Relaxed structures: InAl3N3P

In InAl3N3P, every P atom was replaced by As or Sb. Each began in the structure of InAl3N3P, and the atoms and the lattice relaxed within its symmetry.

InAl3N3P (Cm), relaxed in PBEsol (our DFT code):
{"group": "Cm", "cell": {"a": 12.583, "b": 3.318, "c": 6.422, "beta": 115.35}, "sites": [["Al", "2a", 0.2216, 0, 0.4551], ["Al", "2a", 0.2789, 0.5, 0.1207], ["Al", "2a", 0.4971, 0, 0.203], ["In", "2a", 0.4832, 0.5, 0.6207], ["N", "2a", 0.0613, 0, 0.3714], ["N", "2a", 0.2882, 0.5, 0.4441], ["N", "2a", 0.3379, 0, 0.099], ["P", "2a", 0.0718, 0.5, 0.9259]]}

InAl3N3P (Cm), relaxed in r2SCAN (our DFT code):
{"group": "Cm", "cell": {"a": 12.464, "b": 3.344, "c": 6.426, "beta": 114.94}, "sites": [["Al", "2a", 0.2222, 0, 0.455], ["Al", "2a", 0.2786, 0.5, 0.122], ["Al", "2a", 0.4972, 0, 0.2012], ["In", "2a", 0.4846, 0.5, 0.6221], ["N", "2a", 0.0612, 0, 0.3678], ["N", "2a", 0.2878, 0.5, 0.4455], ["N", "2a", 0.3378, 0, 0.1055], ["P", "2a", 0.0706, 0.5, 0.9209]]}

InAl3N3P (Cm), relaxed in MS-PBEl (VASP):
{"group": "Cm", "cell": {"a": 12.558, "b": 3.354, "c": 6.491, "beta": 115.21}, "sites": [["Al", "2a", 0.0033, 0.5, 0.797], ["Al", "2a", 0.2213, 0, 0.8763], ["Al", "2a", 0.2783, 0.5, 0.5524], ["In", "2a", 0.0144, 0, 0.377], ["N", "2a", 0.1626, 0.5, 0.8942], ["N", "2a", 0.2121, 0, 0.5556], ["N", "2a", 0.4386, 0.5, 0.6321], ["P", "2a", 0.4294, 0, 0.0753]]}

InAl3N3P (Cm), relaxed in HSE06 (our DFT code):
{"group": "Cm", "cell": {"a": 12.426, "b": 3.347, "c": 6.427, "beta": 115.08}, "sites": [["Al", "2a", 0.2222, 0, 0.4502], ["Al", "2a", 0.2788, 0.5, 0.1225], ["Al", "2a", 0.497, 0, 0.2023], ["In", "2a", 0.4852, 0.5, 0.6229], ["N", "2a", 0.0611, 0, 0.3689], ["N", "2a", 0.2883, 0.5, 0.4456], ["N", "2a", 0.3373, 0, 0.1061], ["P", "2a", 0.0701, 0.5, 0.9216]]}

InAl3N3P (Cm), relaxed in WC (SIESTA):
{"group": "Cm", "cell": {"a": 12.689, "b": 3.32, "c": 6.434, "beta": 115.34}, "sites": [["Al", "2a", 0.0031, 0.5, 0.7982], ["Al", "2a", 0.2213, 0, 0.8807], ["Al", "2a", 0.2784, 0.5, 0.5405], ["In", "2a", 0.0175, 0, 0.3793], ["N", "2a", 0.162, 0.5, 0.9051], ["N", "2a", 0.2119, 0, 0.5556], ["N", "2a", 0.4388, 0.5, 0.6286], ["P", "2a", 0.427, 0, 0.072]]}

InAl3N3As (Cm), relaxed in PBEsol (Quantum ESPRESSO) (doubtful: the k-mesh, or the interpolation on it, may be too coarse):
{"group": "Cm", "cell": {"a": 13.114, "b": 3.186, "c": 6.921, "beta": 115.01}, "sites": [["Al", "2a", 0.0023, 0.5, 0.7837], ["Al", "2a", 0.2147, 0, 0.8627], ["Al", "2a", 0.2878, 0.5, 0.5759], ["As", "2a", 0.4243, 0, 0.0561], ["In", "2a", 0.0238, 0, 0.399], ["N", "2a", 0.1536, 0.5, 0.8843], ["N", "2a", 0.2158, 0, 0.5743], ["N", "2a", 0.4377, 0.5, 0.6241]]}

InAl3N3As (Cm), relaxed in r2SCAN (our DFT code):
{"group": "Cm", "cell": {"a": 13.025, "b": 3.186, "c": 6.857, "beta": 113.0}, "sites": [["Al", "2a", 0.0012, 0.5, 0.7861], ["Al", "2a", 0.2123, 0, 0.8613], ["Al", "2a", 0.2893, 0.5, 0.5702], ["As", "2a", 0.4204, 0, 0.0609], ["In", "2a", 0.0268, 0, 0.3967], ["N", "2a", 0.151, 0.5, 0.8817], ["N", "2a", 0.2195, 0, 0.5752], ["N", "2a", 0.4395, 0.5, 0.6278]]}

InAl3N3As (Cm), relaxed in MS-PBEl (VASP):
{"group": "Cm", "cell": {"a": 13.211, "b": 3.192, "c": 7.069, "beta": 115.81}, "sites": [["Al", "2a", 0.0034, 0.5, 0.7825], ["Al", "2a", 0.2148, 0, 0.859], ["Al", "2a", 0.2881, 0.5, 0.5831], ["As", "2a", 0.426, 0, 0.0526], ["In", "2a", 0.0202, 0, 0.3973], ["N", "2a", 0.1546, 0.5, 0.8817], ["N", "2a", 0.216, 0, 0.5767], ["N", "2a", 0.4368, 0.5, 0.6272]]}

InAl3N3As (Cm), relaxed in HSE06 (our DFT code):
{"group": "Cm", "cell": {"a": 12.774, "b": 3.284, "c": 6.772, "beta": 115.24}, "sites": [["Al", "2a", 0.0024, 0.5, 0.7878], ["Al", "2a", 0.2168, 0, 0.8664], ["Al", "2a", 0.283, 0.5, 0.5691], ["As", "2a", 0.4292, 0, 0.0701], ["In", "2a", 0.0193, 0, 0.3925], ["N", "2a", 0.157, 0.5, 0.8792], ["N", "2a", 0.2142, 0, 0.5666], ["N", "2a", 0.438, 0.5, 0.6283]]}

InAl3N3As (Cm), relaxed in WC (SIESTA):
{"group": "Cm", "cell": {"a": 13.189, "b": 3.197, "c": 6.898, "beta": 114.4}, "sites": [["Al", "2a", 0.0024, 0.5, 0.7845], ["Al", "2a", 0.2137, 0, 0.8639], ["Al", "2a", 0.2886, 0.5, 0.5738], ["As", "2a", 0.4217, 0, 0.0537], ["In", "2a", 0.0249, 0, 0.3961], ["N", "2a", 0.1533, 0.5, 0.8891], ["N", "2a", 0.2169, 0, 0.5745], ["N", "2a", 0.4385, 0.5, 0.6243]]}

InAl3N3Sb (Cm), relaxed in PBEsol (Quantum ESPRESSO):
{"group": "Cm", "cell": {"a": 12.569, "b": 3.113, "c": 8.524, "beta": 131.26}, "sites": [["Al", "2a", 0.2551, 0.5, 0.1394], ["Al", "2a", 0.2651, 0, 0.4652], ["Al", "2a", 0.4896, 0, 0.2313], ["In", "2a", 0.0729, 0, 0.6585], ["N", "2a", 0.0842, 0, 0.3815], ["N", "2a", 0.2971, 0, 0.0768], ["N", "2a", 0.3128, 0.5, 0.4045], ["Sb", "2a", 0.4632, 0, 0.8828]]}

InAl3N3Sb (Cm), relaxed in r2SCAN (our DFT code):
{"group": "Cm", "cell": {"a": 12.578, "b": 3.112, "c": 8.623, "beta": 130.59}, "sites": [["Al", "2a", 0.0094, 0.5, 0.7679], ["Al", "2a", 0.2349, 0.5, 0.5341], ["Al", "2a", 0.2416, 0, 0.8538], ["In", "2a", 0.4359, 0.5, 0.3581], ["N", "2a", 0.1887, 0, 0.5952], ["N", "2a", 0.1963, 0.5, 0.9069], ["N", "2a", 0.4159, 0.5, 0.6242], ["Sb", "2a", 0.0372, 0.5, 0.1199]]}

InAl3N3Sb (Cm), relaxed in MS-PBEl (VASP):
{"group": "Cm", "cell": {"a": 12.708, "b": 3.124, "c": 8.609, "beta": 130.81}, "sites": [["Al", "2a", 0.2582, 0.5, 0.1432], ["Al", "2a", 0.2639, 0, 0.4645], ["Al", "2a", 0.491, 0, 0.2333], ["In", "2a", 0.0644, 0, 0.6497], ["N", "2a", 0.0845, 0, 0.378], ["N", "2a", 0.3033, 0, 0.0881], ["N", "2a", 0.3092, 0.5, 0.402], ["Sb", "2a", 0.4656, 0, 0.8812]]}

InAl3N3Sb (Cm), relaxed in HSE06 (our DFT code):
{"group": "Cm", "cell": {"a": 12.676, "b": 3.083, "c": 8.784, "beta": 131.13}, "sites": [["Al", "2a", 0.0104, 0.5, 0.7679], ["Al", "2a", 0.2357, 0.5, 0.5368], ["Al", "2a", 0.2396, 0, 0.8483], ["In", "2a", 0.4362, 0.5, 0.3643], ["N", "2a", 0.1875, 0, 0.5939], ["N", "2a", 0.1954, 0.5, 0.9013], ["N", "2a", 0.4153, 0.5, 0.6262], ["Sb", "2a", 0.04, 0.5, 0.1214]]}

InAl3N3Sb (Cm), relaxed in WC (SIESTA):
{"group": "Cm", "cell": {"a": 12.672, "b": 3.122, "c": 8.572, "beta": 131.79}, "sites": [["Al", "2a", 0.0113, 0.5, 0.7705], ["Al", "2a", 0.2347, 0.5, 0.535], ["Al", "2a", 0.2465, 0, 0.8619], ["In", "2a", 0.4228, 0.5, 0.3365], ["N", "2a", 0.187, 0, 0.5955], ["N", "2a", 0.2049, 0.5, 0.9264], ["N", "2a", 0.4156, 0.5, 0.6188], ["Sb", "2a", 0.0371, 0.5, 0.1155]]}

InAl3N3As (Cm), held on the lattice of InAl3N3P, relaxed in PBEsol (our DFT code):
{"group": "Cm", "cell": {"a": 12.582, "b": 3.318, "c": 6.423, "beta": 115.35}, "sites": [["Al", "2a", 0.0012, 0.5, 0.7876], ["Al", "2a", 0.217, 0, 0.8765], ["Al", "2a", 0.28, 0.5, 0.5513], ["As", "2a", 0.4268, 0, 0.0719], ["In", "2a", 0.0222, 0, 0.3897], ["N", "2a", 0.1595, 0.5, 0.896], ["N", "2a", 0.2146, 0, 0.5606], ["N", "2a", 0.4386, 0.5, 0.6264]]}

InAl3N3As (Cm), held on the lattice of InAl3N3P, relaxed in r2SCAN (our DFT code):
{"group": "Cm", "cell": {"a": 12.46, "b": 3.345, "c": 6.433, "beta": 114.93}, "sites": [["Al", "2a", 0.2216, 0, 0.4532], ["Al", "2a", 0.282, 0.5, 0.1258], ["Al", "2a", 0.4986, 0, 0.2081], ["As", "2a", 0.0712, 0.5, 0.9199], ["In", "2a", 0.4797, 0.5, 0.61], ["N", "2a", 0.0614, 0, 0.3678], ["N", "2a", 0.2852, 0.5, 0.4423], ["N", "2a", 0.3402, 0, 0.1129]]}

InAl3N3As (Cm), held on the lattice of InAl3N3P, relaxed in MS-PBEl (VASP):
{"group": "Cm", "cell": {"a": 12.558, "b": 3.353, "c": 6.489, "beta": 115.2}, "sites": [["Al", "2a", 0.2196, 0, 0.4388], ["Al", "2a", 0.2836, 0.5, 0.1273], ["Al", "2a", 0.4986, 0, 0.2142], ["As", "2a", 0.0723, 0.5, 0.9281], ["In", "2a", 0.4796, 0.5, 0.6124], ["N", "2a", 0.0615, 0, 0.3705], ["N", "2a", 0.2847, 0.5, 0.4388], ["N", "2a", 0.3401, 0, 0.1101]]}

InAl3N3As (Cm), held on the lattice of InAl3N3P, relaxed in HSE06 (our DFT code):
{"group": "Cm", "cell": {"a": 12.413, "b": 3.349, "c": 6.442, "beta": 115.04}, "sites": [["Al", "2a", 0.0015, 0.5, 0.7909], ["Al", "2a", 0.218, 0, 0.8732], ["Al", "2a", 0.2787, 0.5, 0.5547], ["As", "2a", 0.4297, 0, 0.0801], ["In", "2a", 0.0192, 0, 0.389], ["N", "2a", 0.1601, 0.5, 0.8829], ["N", "2a", 0.2141, 0, 0.5576], ["N", "2a", 0.4386, 0.5, 0.6316]]}

InAl3N3As (Cm), held on the lattice of InAl3N3P, relaxed in WC (SIESTA):
{"group": "Cm", "cell": {"a": 12.684, "b": 3.323, "c": 6.397, "beta": 115.28}, "sites": [["Al", "2a", 0.2209, 0, 0.4604], ["Al", "2a", 0.2829, 0.5, 0.1206], ["Al", "2a", 0.4986, 0, 0.2104], ["As", "2a", 0.0747, 0.5, 0.9286], ["In", "2a", 0.4765, 0.5, 0.6104], ["N", "2a", 0.0614, 0, 0.3737], ["N", "2a", 0.2849, 0.5, 0.4403], ["N", "2a", 0.3402, 0, 0.0955]]}
